Relaxed structures from a DFT study of Nb on Al's site in AlAs (F-43m)

They can include metastable forms and reference structures, such as a clean host or a free molecule. Learned potentials proposed many of the starting structures, and made any amorphous part.

A periodic cell (Al26As27Nb, charge +1, net moment 1 μB), relaxed in HSE06:
54
Lattice="-8.5181 0 8.5181 0 8.5181 8.5181 -8.5181 8.5181 0" pbc="T T T"
Al -2.851 2.86 0.042
Al -5.63 5.637 0.031
Al -5.678 2.844 2.846
Al -5.67 8.514 2.847
Al -2.868 0.039 2.868
Al -0.034 2.867 2.859
Al -8.497 5.644 2.876
Al -2.845 5.691 2.852
As -4.259 4.266 4.259
As -7.104 7.113 4.255
As -9.934 9.941 4.267
Al -0.023 5.648 5.644
Al -5.65 0.038 5.651
Al -2.84 2.844 5.673
Al -8.487 2.859 5.665
Al -11.346 5.68 5.69
Al -5.674 5.691 5.665
Al -8.518 8.52 5.687
Al -2.845 8.513 5.673
Al -5.684 11.351 5.689
As -7.097 4.287 7.088
As -9.935 7.105 7.1
As -4.266 7.113 7.094
As -12.765 9.941 7.097
As -7.101 9.94 7.101
As -9.936 12.773 7.098
Al -5.661 2.868 8.474
Al -2.885 5.643 8.484
Al -8.518 5.69 8.518
Al -11.348 8.52 8.517
Al -5.688 8.52 8.519
Al -8.518 11.351 8.518
Nb -8.506 16.949 8.529
As -9.941 4.288 9.946
As -12.772 7.112 9.939
As -7.101 7.105 9.936
As -9.935 9.94 9.935
As -4.272 9.941 9.939
As -15.625 10.002 9.92
As -12.789 12.767 9.943
As -7.1 12.773 9.938
As -10.009 15.554 9.987
Al -5.689 5.683 11.347
Al -8.518 8.52 11.349
Al -11.351 11.351 11.348
As -9.934 7.114 12.779
As -7.102 9.94 12.77
As -12.776 9.954 12.778
As -15.606 12.769 12.771
As -9.947 12.765 12.786
As -12.776 15.606 12.778
As -9.92 9.985 15.644
As -12.76 12.762 15.612
As -15.545 15.551 15.568

A periodic cell (Al26As27Nb, net moment 2 μB), relaxed in HSE06:
54
Lattice="-8.5181 0 8.5181 0 8.5181 8.5181 -8.5181 8.5181 0" pbc="T T T"
Al -2.842 2.848 0.006
Al -5.652 5.656 0.006
Al -5.679 2.843 2.84
Al -2.855 0.012 2.855
Al -8.515 5.656 2.865
As -4.259 4.266 4.259
As -7.098 7.107 4.257
As -9.937 9.945 4.26
Al -5.662 0.012 5.663
Al -8.515 2.848 5.676
Al -2.838 2.843 5.678
Al -11.353 5.68 5.683
Al -5.678 5.685 5.677
Al -0.004 5.659 5.656
Al -8.519 8.52 5.678
Al -5.68 11.356 5.682
As -7.097 4.27 7.095
As -9.936 7.105 7.099
As -4.259 7.107 7.095
As -12.774 9.945 7.098
As -7.1 9.941 7.1
As -9.937 12.782 7.098
Al -5.673 2.85 8.511
Al -8.518 5.681 8.518
Al -2.864 5.659 8.511
Al -11.358 8.52 8.518
Al -5.677 8.52 8.519
Al -8.518 11.359 8.518
Nb -8.512 16.981 8.524
As -9.939 4.27 9.94
As -12.777 7.107 9.94
As -7.099 7.105 9.937
As -9.936 9.941 9.937
As -4.262 9.946 9.938
As -12.784 12.772 9.939
As -7.099 12.782 9.938
As -15.58 9.984 9.973
As -10.001 15.555 9.999
Al -8.522 2.85 11.362
Al -11.357 5.686 11.359
Al -5.683 5.681 11.354
Al -14.182 8.53 11.371
Al -8.517 8.52 11.36
Al -11.355 11.356 11.356
As -9.939 7.107 12.779
As -7.099 9.946 12.777
As -12.775 9.951 12.779
As -15.614 12.773 12.77
As -9.941 12.771 12.786
As -12.777 15.617 12.777
Al -11.367 8.53 14.187
As -9.969 9.979 15.587
As -12.767 12.77 15.615
As -15.552 15.555 15.555

A periodic cell (Al26As27Nb, charge -1, net moment 3 μB), relaxed in HSE06:
54
Lattice="-8.5181 0 8.5181 0 8.5181 8.5181 -8.5181 8.5181 0" pbc="T T T"
Al -8.525 5.689 2.84
Al -5.676 8.509 2.847
As -4.258 4.258 4.26
As -7.101 7.099 4.268
As -9.938 9.942 4.255
Al -5.683 5.677 5.688
Al -8.517 8.522 5.681
Al -2.844 8.504 5.668
Al -11.35 11.356 5.688
As -7.097 4.247 7.099
As -9.938 7.097 7.099
As -4.26 7.098 7.105
As -12.784 9.943 7.098
As -7.091 9.951 7.096
As -9.935 12.792 7.1
Nb -8.538 0.051 8.5
Al -14.204 5.693 8.511
Al -8.518 5.667 8.518
Al -11.359 8.522 8.519
Al -5.676 8.521 8.52
Al -14.199 11.349 8.544
Al -8.516 11.368 8.519
Al -11.349 14.208 8.534
As -9.936 4.247 9.94
As -12.774 7.101 9.936
As -7.095 7.094 9.939
As -4.249 9.94 9.94
As -9.942 9.952 9.942
As -12.776 12.778 9.927
As -7.098 12.791 9.939
As -15.547 9.958 10.012
As -9.954 15.581 9.971
Al -11.351 5.678 11.35
Al -8.516 8.521 11.355
Al -17.011 11.35 11.36
Al -11.367 11.361 11.377
Al -5.683 11.354 11.35
Al -14.191 14.186 11.36
Al -11.348 17.016 11.354
As -9.93 7.097 12.77
As -12.776 9.919 12.778
As -7.096 9.94 12.782
As -15.623 12.78 12.775
As -9.926 12.784 12.78
As -12.776 15.628 12.779
Al -14.179 11.361 14.185
Al -8.535 11.357 14.19
Al -17.021 14.205 14.199
Al -11.359 14.184 14.197
Al -14.203 17.017 14.204
As -10.031 9.991 15.517
As -12.778 12.784 15.63
As -15.592 15.582 15.593
Al -11.361 11.358 17.016

A periodic cell (Al26As27Nb, charge -2, net moment 4 μB), relaxed in HSE06:
54
Lattice="-8.5181 0 8.5181 0 8.5181 8.5181 -8.5181 8.5181 0" pbc="T T T"
As -9.935 9.952 4.249
As -4.258 4.271 4.26
As -7.098 7.106 4.254
Al -8.539 2.854 5.69
Al -5.675 5.701 5.69
Al -8.515 8.524 5.673
Al -11.358 11.35 5.685
Al -8.514 14.195 5.68
As -7.092 4.273 7.096
As -9.942 7.108 7.097
As -4.239 7.108 7.106
As -12.8 9.949 7.1
As -7.09 9.947 7.097
As -9.94 12.781 7.096
Al -11.334 2.853 8.495
Al -8.516 5.681 8.519
Al -11.373 8.522 8.519
Al -5.661 8.524 8.519
Nb -0.035 8.465 8.491
Al -8.518 11.364 8.518
Al -11.34 14.199 8.532
Al -5.687 14.194 8.507
Al -14.222 11.359 8.552
As -9.937 4.274 9.946
As -12.797 7.109 9.936
As -7.09 7.11 9.94
As -9.945 9.948 9.94
As -4.234 9.95 9.939
As -12.782 12.774 9.93
As -7.094 12.78 9.941
As -15.595 9.98 9.972
As -9.977 15.526 10.01
Al -14.229 8.544 11.336
Al -17.007 11.36 11.341
Al -11.356 5.701 11.35
Al -8.517 8.524 11.363
Al -5.675 11.348 11.354
Al -11.376 11.356 11.38
Al -14.193 14.177 11.359
Al -8.518 14.188 11.363
Al -11.344 17.011 11.358
As -9.931 7.105 12.779
As -12.774 9.908 12.781
As -7.098 9.95 12.789
As -15.621 12.775 12.771
As -9.932 12.774 12.781
As -12.776 15.622 12.78
Al -11.316 8.534 14.223
Al -14.174 11.358 14.177
Al -11.357 14.173 14.198
Al -14.208 17.009 14.202
As -9.989 10.025 15.552
As -12.772 12.775 15.626
As -15.57 15.527 15.56

A periodic cell (Al26As27Nb, charge +2), relaxed in DD-RSH-CAM:
54
Lattice="-8.5181 0 8.5181 0 8.5181 8.5181 -8.5181 8.5181 0" pbc="T T T"
Al -5.628 5.636 0.05
Al -2.865 2.871 0.061
Al -5.678 2.855 2.843
Al -2.847 5.681 2.848
Al -2.888 0.073 2.887
Al -0.057 2.875 2.868
Al -8.474 5.636 2.889
Al -5.649 8.484 2.869
As -4.258 4.264 4.259
As -7.101 7.11 4.269
As -9.93 9.942 4.28
Al -5.63 0.073 5.63
Al -0.05 5.636 5.628
Al -8.463 2.869 5.655
Al -2.839 2.853 5.676
Al -11.342 5.69 5.694
Al -5.672 5.68 5.668
Al -8.516 8.518 5.697
Al -2.865 8.481 5.654
Al -5.69 11.346 5.692
As -7.101 4.287 7.099
As -9.935 7.107 7.101
As -4.275 7.11 7.098
As -12.752 9.942 7.103
As -7.101 9.941 7.101
As -9.929 12.771 7.105
Al -5.647 2.877 8.455
Al -2.891 5.635 8.463
Al -8.518 5.699 8.518
Al -11.339 8.518 8.52
Al -5.697 8.519 8.517
Al -8.517 11.342 8.519
Nb -8.502 16.938 8.534
As -9.936 4.287 9.936
As -12.764 7.11 9.937
As -7.101 7.107 9.934
As -9.935 9.941 9.935
As -4.284 9.944 9.933
As -15.638 9.96 9.908
As -7.107 12.773 9.931
As -12.786 12.77 9.953
As -10.005 15.588 9.989
Al -5.693 5.691 11.342
Al -8.52 8.518 11.339
Al -11.345 11.346 11.346
As -9.936 7.111 12.764
As -7.106 9.943 12.755
As -12.774 9.962 12.78
As -15.6 12.77 12.768
As -9.954 12.767 12.79
As -12.776 15.602 12.777
As -12.765 12.767 15.601
As -15.559 15.588 15.555
As -9.899 9.934 15.664

A periodic cell (Al26As27Nb, charge +1, net moment 1 μB), relaxed in DD-RSH-CAM:
54
Lattice="-8.5181 0 8.5181 0 8.5181 8.5181 -8.5181 8.5181 0" pbc="T T T"
Al -2.85 2.86 0.042
Al -5.628 5.635 0.032
Al -5.679 2.844 2.846
Al -5.67 8.515 2.847
Al -2.869 0.04 2.869
Al -0.033 2.866 2.858
Al -8.498 5.645 2.874
Al -2.844 5.692 2.853
As -4.259 4.266 4.259
As -7.105 7.114 4.254
As -9.933 9.941 4.267
Al -0.023 5.649 5.646
Al -5.65 0.039 5.651
Al -2.839 2.844 5.673
Al -8.488 2.858 5.666
Al -11.346 5.68 5.69
Al -5.675 5.692 5.664
Al -8.518 8.519 5.687
Al -2.844 8.514 5.674
Al -5.683 11.351 5.689
As -7.098 4.288 7.088
As -9.936 7.105 7.1
As -4.267 7.113 7.093
As -12.764 9.942 7.097
As -7.101 9.94 7.101
As -9.936 12.773 7.098
Al -5.662 2.868 8.473
Al -2.887 5.641 8.482
Al -8.518 5.689 8.518
Al -11.349 8.519 8.517
Al -5.687 8.52 8.519
Al -8.518 11.351 8.518
Nb -8.505 16.945 8.529
As -9.94 4.288 9.946
As -12.771 7.112 9.94
As -7.101 7.105 9.936
As -9.935 9.94 9.935
As -4.273 9.943 9.939
As -15.624 10.002 9.918
As -12.79 12.767 9.943
As -7.1 12.773 9.938
As -10.013 15.554 9.984
Al -5.689 5.683 11.347
Al -8.518 8.519 11.349
Al -11.351 11.351 11.348
As -9.933 7.114 12.779
As -7.103 9.94 12.769
As -12.776 9.955 12.778
As -15.606 12.77 12.772
As -9.947 12.766 12.786
As -12.776 15.606 12.778
As -9.921 9.983 15.648
As -12.759 12.761 15.612
As -15.541 15.551 15.571

A periodic cell (Al26As27Nb, net moment 2 μB), relaxed in DD-RSH-CAM:
54
Lattice="-8.5181 0 8.5181 0 8.5181 8.5181 -8.5181 8.5181 0" pbc="T T T"
Al -2.841 2.847 0.005
Al -5.652 5.656 0.006
Al -5.679 2.843 2.84
Al -2.856 0.013 2.856
Al -8.515 5.656 2.865
As -4.258 4.266 4.259
As -7.097 7.108 4.256
As -9.937 9.946 4.26
Al -5.662 0.013 5.663
Al -8.516 2.847 5.677
Al -2.838 2.843 5.679
Al -11.353 5.679 5.683
Al -5.678 5.686 5.677
Al -0.004 5.659 5.655
Al -8.519 8.52 5.678
Al -5.68 11.356 5.682
As -7.097 4.271 7.095
As -9.936 7.105 7.099
As -4.259 7.108 7.095
As -12.774 9.946 7.098
As -7.1 9.941 7.1
As -9.937 12.782 7.099
Al -5.674 2.85 8.511
Al -8.518 5.681 8.518
Al -2.864 5.659 8.511
Al -11.358 8.52 8.518
Al -5.677 8.52 8.519
Al -8.518 11.358 8.518
Nb -8.511 16.977 8.524
As -9.94 4.271 9.94
As -12.777 7.108 9.94
As -7.099 7.105 9.937
As -9.936 9.941 9.937
As -4.262 9.947 9.938
As -12.785 12.772 9.939
As -7.099 12.782 9.938
As -15.58 9.984 9.972
As -10.003 15.554 10.001
Al -8.522 2.85 11.362
Al -11.357 5.686 11.359
Al -5.683 5.68 11.354
Al -14.183 8.53 11.371
Al -8.517 8.52 11.36
Al -11.355 11.356 11.356
As -9.939 7.108 12.779
As -7.099 9.946 12.776
As -12.775 9.951 12.779
As -15.614 12.772 12.77
As -9.941 12.771 12.786
As -12.777 15.618 12.777
Al -11.367 8.531 14.188
As -9.968 9.979 15.588
As -12.767 12.77 15.615
As -15.55 15.554 15.553

A periodic cell (Al26As27Nb, charge -1, net moment 3 μB), relaxed in DD-RSH-CAM:
54
Lattice="-8.5181 0 8.5181 0 8.5181 8.5181 -8.5181 8.5181 0" pbc="T T T"
Al -8.524 5.684 2.846
Al -5.671 8.511 2.852
As -4.258 4.263 4.26
As -7.097 7.098 4.265
As -9.938 9.942 4.258
Al -11.354 5.67 5.684
Al -5.685 5.675 5.689
Al -8.514 8.52 5.679
Al -2.849 8.507 5.664
Al -11.353 11.357 5.685
As -7.099 4.245 7.1
As -9.935 7.103 7.103
As -4.258 7.096 7.1
As -12.782 9.942 7.098
As -7.097 9.948 7.101
As -9.937 12.792 7.097
Nb -8.539 0.053 8.499
Al -14.198 5.686 8.511
Al -8.517 5.668 8.519
Al -11.361 8.52 8.522
Al -5.674 8.519 8.516
Al -14.193 11.354 8.543
Al -8.516 11.372 8.52
Al -11.354 14.202 8.534
As -9.935 4.245 9.938
As -12.776 7.099 9.939
As -7.099 7.101 9.935
As -9.937 9.948 9.938
As -4.252 9.94 9.94
As -12.776 12.779 9.936
As -7.096 12.791 9.942
As -15.542 9.966 10.018
As -9.961 15.574 9.978
Al -11.349 5.675 11.348
Al -8.519 8.519 11.359
Al -17.012 11.354 11.365
Al -11.363 11.355 11.372
Al -5.68 11.356 11.354
Al -14.196 14.19 11.356
Al -11.353 17.019 11.359
As -9.935 7.095 12.773
As -12.776 9.926 12.778
As -7.096 9.941 12.779
As -15.615 12.779 12.776
As -9.935 12.784 12.78
As -12.775 15.619 12.779
Al -14.183 11.356 14.191
Al -8.534 11.361 14.184
Al -17.021 14.201 14.194
Al -14.199 17.019 14.198
As -10.037 10 15.511
As -12.777 12.784 15.622
As -15.584 15.576 15.587
Al -11.367 11.361 17.017

A periodic cell (Al26As27Nb, charge -2, net moment 4 μB), relaxed in DD-RSH-CAM:
54
Lattice="-8.5181 0 8.5181 0 8.5181 8.5181 -8.5181 8.5181 0" pbc="T T T"
Al -8.517 5.669 2.847
As -4.258 4.272 4.261
As -7.098 7.105 4.256
As -9.935 9.952 4.25
Al -8.538 2.852 5.688
Al -5.674 5.699 5.69
Al -8.516 8.523 5.674
Al -11.358 11.351 5.685
Al -8.515 14.193 5.677
As -7.093 4.272 7.095
As -9.942 7.108 7.096
As -4.239 7.108 7.106
As -12.8 9.949 7.1
As -7.089 9.948 7.097
As -9.939 12.783 7.096
Al -11.335 2.852 8.497
Al -8.517 5.681 8.518
Al -11.373 8.522 8.519
Al -5.661 8.524 8.52
Nb -0.033 8.476 8.494
Al -14.22 11.359 8.549
Al -8.518 11.363 8.518
Al -11.343 14.197 8.532
Al -5.685 14.193 8.508
As -9.937 4.274 9.945
As -12.796 7.108 9.936
As -7.09 7.109 9.94
As -9.945 9.948 9.939
As -4.235 9.95 9.94
As -12.782 12.774 9.931
As -7.094 12.781 9.941
As -15.591 9.978 9.976
As -9.975 15.531 10.008
Al -14.225 8.54 11.341
Al -17.01 11.36 11.342
Al -11.357 5.699 11.35
Al -8.518 8.524 11.361
Al -5.674 11.349 11.355
Al -11.375 11.356 11.38
Al -14.193 14.177 11.359
Al -11.346 17.013 11.359
As -9.932 7.105 12.777
As -12.774 9.911 12.782
As -7.098 9.951 12.788
As -15.62 12.774 12.771
As -9.932 12.773 12.78
As -12.776 15.621 12.781
Al -11.321 8.53 14.218
Al -14.174 11.358 14.179
Al -11.356 14.172 14.198
Al -14.207 17.011 14.2
As -9.991 10.021 15.549
As -12.771 12.775 15.626
As -15.574 15.532 15.562
